Relaxed structures: Sr4PdAu3

In Sr4PdAu3, a fraction x of the Sr atoms was replaced by Ba. Every composition used one cell of 16 atoms with 8 of these sites, and the atoms and the lattice relaxed.

BaSr7Pd2Au6 (Fmm2), relaxed in PBEsol (VASP):
{"group": "Fmm2", "cell": {"a": 8.55, "b": 9.252, "c": 22.93}, "sites": [["Au", "8b", 0.25, 0.25, 0.4645], ["Au", "8c", 0, 0.2484, 0.714], ["Au", "8d", 0.2454, 0, 0.3885], ["Ba", "4a", 0, 0, 0.0022], ["Pd", "4a", 0, 0, 0.1439], ["Pd", "4a", 0, 0, 0.6416], ["Sr", "4a", 0, 0, 0.4998], ["Sr", "8b", 0.25, 0.25, 0.1104], ["Sr", "8c", 0, 0.2482, 0.8561], ["Sr", "8d", 0.2493, 0, 0.2447]]}

Ba2Sr2PdAu3 (Pmm2), relaxed in r2SCAN (VASP):
{"group": "Pmm2", "cell": {"a": 4.398, "b": 4.741, "c": 11.897}, "sites": [["Au", "1b", 0, 0.5, 0.5694], ["Au", "1c", 0.5, 0, 0.2195], ["Au", "1d", 0.5, 0.5, 0.065], ["Ba", "1b", 0, 0.5, 0.2858], ["Ba", "1d", 0.5, 0.5, 0.7827], ["Pd", "1a", 0, 0, 0.7136], ["Sr", "1a", 0, 0, 0.0049], ["Sr", "1c", 0.5, 0, 0.515]]}

Ba2Sr2PdAu3 (Pmm2), relaxed in PBEsol (VASP):
{"group": "Pmm2", "cell": {"a": 4.333, "b": 4.669, "c": 11.709}, "sites": [["Au", "1b", 0, 0.5, 0.5712], ["Au", "1c", 0.5, 0, 0.2175], ["Au", "1d", 0.5, 0.5, 0.0667], ["Ba", "1b", 0, 0.5, 0.2865], ["Ba", "1d", 0.5, 0.5, 0.783], ["Pd", "1a", 0, 0, 0.7139], ["Sr", "1a", 0, 0, 0.0033], ["Sr", "1c", 0.5, 0, 0.5138]]}

Ba7SrPd2Au6 (Fmm2), relaxed in PBEsol (VASP):
{"group": "Fmm2", "cell": {"a": 8.789, "b": 9.492, "c": 23.618}, "sites": [["Au", "4a", 0, 0, 0.4655], ["Au", "4a", 0, 0, 0.9691], ["Au", "8c", 0, 0.2489, 0.8909], ["Au", "8d", 0.2461, 0, 0.2113], ["Ba", "4a", 0, 0, 0.6084], ["Ba", "8b", 0.25, 0.25, 0.0012], ["Ba", "8c", 0, 0.2487, 0.7425], ["Ba", "8d", 0.2496, 0, 0.8589], ["Pd", "8b", 0.25, 0.25, 0.1408], ["Sr", "4a", 0, 0, 0.11]]}

Ba4PdAu3 (Pmm2), relaxed in r2SCAN (VASP):
{"group": "Pmm2", "cell": {"a": 4.479, "b": 4.858, "c": 12.105}, "sites": [["Au", "1b", 0, 0.5, 0.5715], ["Au", "1c", 0.5, 0, 0.2228], ["Au", "1d", 0.5, 0.5, 0.0656], ["Ba", "1a", 0, 0, 0.0027], ["Ba", "1b", 0, 0.5, 0.2812], ["Ba", "1c", 0.5, 0, 0.5143], ["Ba", "1d", 0.5, 0.5, 0.7805], ["Pd", "1a", 0, 0, 0.7172]]}

Ba4PdAu3 (Pmm2), relaxed in PBEsol (VASP):
{"group": "Pmm2", "cell": {"a": 4.412, "b": 4.762, "c": 11.871}, "sites": [["Au", "1b", 0, 0.5, 0.5736], ["Au", "1c", 0.5, 0, 0.2194], ["Au", "1d", 0.5, 0.5, 0.0681], ["Ba", "1a", 0, 0, 0.0011], ["Ba", "1b", 0, 0.5, 0.2825], ["Ba", "1c", 0.5, 0, 0.5132], ["Ba", "1d", 0.5, 0.5, 0.7815], ["Pd", "1a", 0, 0, 0.7164]]}
